Relaxed structures: BaO

Shear strain was applied to BaO between [001] and [110]. The strain is the decrease of the right angle between them, in hundredths of a radian. Only the atoms relaxed in the strained cells.

BaO (Fm-3m), relaxed in HSE06 (VASP):
{"group": "Fm-3m", "cell": {"a": 5.529}, "sites": [["Ba", "4a", 0, 0, 0], ["O", "4b", 0, 0, 0.5]]}

BaO (Fm-3m), relaxed in AM05 (ABINIT):
{"group": "Fm-3m", "cell": {"a": 5.531}, "sites": [["Ba", "4a", 0, 0, 0], ["O", "4b", 0, 0, 0.5]]}

BaO (Fm-3m), relaxed in sX-LDA (VASP):
{"group": "Fm-3m", "cell": {"a": 5.422}, "sites": [["Ba", "4a", 0, 0, 0], ["O", "4b", 0, 0, 0.5]]}

BaO (Fm-3m), +1.5% shear strain between [001] and [110], relaxed in HSE06 (VASP):
{"group": "C2/m", "cell": {"a": 6.723, "b": 3.909, "c": 3.909, "beta": 124.69}, "sites": [["Ba", "2a", 0, 0, 0], ["O", "2d", 0, 0.5, 0.5]]}

BaO (Fm-3m), +1.5% shear strain between [001] and [110], relaxed in PBEsol (Quantum ESPRESSO):
{"group": "C2/m", "cell": {"a": 6.702, "b": 3.897, "c": 3.897, "beta": 124.69}, "sites": [["Ba", "2a", 0, 0, 0], ["O", "2d", 0, 0.5, 0.5]]}

BaO (Fm-3m), +1.5% shear strain between [001] and [110], relaxed in r2SCAN (VASP):
{"group": "C2/m", "cell": {"a": 6.74, "b": 3.919, "c": 3.919, "beta": 124.69}, "sites": [["Ba", "2a", 0, 0, 0], ["O", "2d", 0, 0.5, 0.5]]}

BaO (Fm-3m), +1.5% shear strain between [001] and [110], relaxed in sX-LDA (VASP):
{"group": "C2/m", "cell": {"a": 6.595, "b": 3.835, "c": 3.835, "beta": 124.69}, "sites": [["Ba", "2a", 0, 0, 0], ["O", "2d", 0, 0.5, 0.5]]}

BaO (Fm-3m), +1.5% shear strain between [001] and [110], relaxed in LDA (SIESTA):
{"group": "C2/m", "cell": {"a": 6.636, "b": 3.859, "c": 3.859, "beta": 124.69}, "sites": [["Ba", "2a", 0, 0, 0], ["O", "2d", 0, 0.5, 0.5]]}

BaO (Fm-3m), +3% shear strain between [001] and [110], relaxed in PBEsol (Quantum ESPRESSO):
{"group": "C2/m", "cell": {"a": 6.655, "b": 3.897, "c": 3.898, "beta": 124.11}, "sites": [["Ba", "2a", 0, 0, 0], ["O", "2d", 0, 0.5, 0.5]]}

BaO (Fm-3m), +3% shear strain between [001] and [110], relaxed in r2SCAN (VASP):
{"group": "C2/m", "cell": {"a": 6.692, "b": 3.919, "c": 3.92, "beta": 124.11}, "sites": [["Ba", "2a", 0, 0, 0], ["O", "2d", 0, 0.5, 0.5]]}

BaO (Fm-3m), +3% shear strain between [001] and [110], relaxed in sX-LDA (VASP):
{"group": "C2/m", "cell": {"a": 6.548, "b": 3.835, "c": 3.835, "beta": 124.11}, "sites": [["Ba", "2a", 0, 0, 0], ["O", "2d", 0, 0.5, 0.5]]}

BaO (Fm-3m), +3% shear strain between [001] and [110], relaxed in LDA (SIESTA):
{"group": "C2/m", "cell": {"a": 6.589, "b": 3.859, "c": 3.859, "beta": 124.11}, "sites": [["Ba", "2a", 0, 0, 0], ["O", "2d", 0, 0.5, 0.5]]}

BaO (Fm-3m), +4.5% shear strain between [001] and [110], relaxed in HSE06 (VASP):
{"group": "C2/m", "cell": {"a": 6.628, "b": 3.909, "c": 3.91, "beta": 123.54}, "sites": [["Ba", "2a", 0, 0, 0], ["O", "2d", 0, 0.5, 0.5]]}

BaO (Fm-3m), +4.5% shear strain between [001] and [110], relaxed in PBEsol (Quantum ESPRESSO):
{"group": "C2/m", "cell": {"a": 6.607, "b": 3.897, "c": 3.898, "beta": 123.54}, "sites": [["Ba", "2a", 0, 0, 0], ["O", "2d", 0, 0.5, 0.5]]}

BaO (Fm-3m), +4.5% shear strain between [001] and [110], relaxed in r2SCAN (VASP):
{"group": "C2/m", "cell": {"a": 6.644, "b": 3.919, "c": 3.92, "beta": 123.54}, "sites": [["Ba", "2a", 0, 0, 0], ["O", "2d", 0, 0.5, 0.5]]}

BaO (Fm-3m), +4.5% shear strain between [001] and [110], relaxed in AM05 (ABINIT):
{"group": "C2/m", "cell": {"a": 6.63, "b": 3.911, "c": 3.912, "beta": 123.54}, "sites": [["Ba", "2a", 0, 0, 0], ["O", "2d", 0, 0.5, 0.5]]}

BaO (Fm-3m), +4.5% shear strain between [001] and [110], relaxed in sX-LDA (VASP):
{"group": "C2/m", "cell": {"a": 6.501, "b": 3.835, "c": 3.836, "beta": 123.54}, "sites": [["Ba", "2a", 0, 0, 0], ["O", "2d", 0, 0.5, 0.5]]}

BaO (Fm-3m), +4.5% shear strain between [001] and [110], relaxed in LDA (SIESTA):
{"group": "C2/m", "cell": {"a": 6.542, "b": 3.859, "c": 3.86, "beta": 123.54}, "sites": [["Ba", "2a", 0, 0, 0], ["O", "2d", 0, 0.5, 0.5]]}
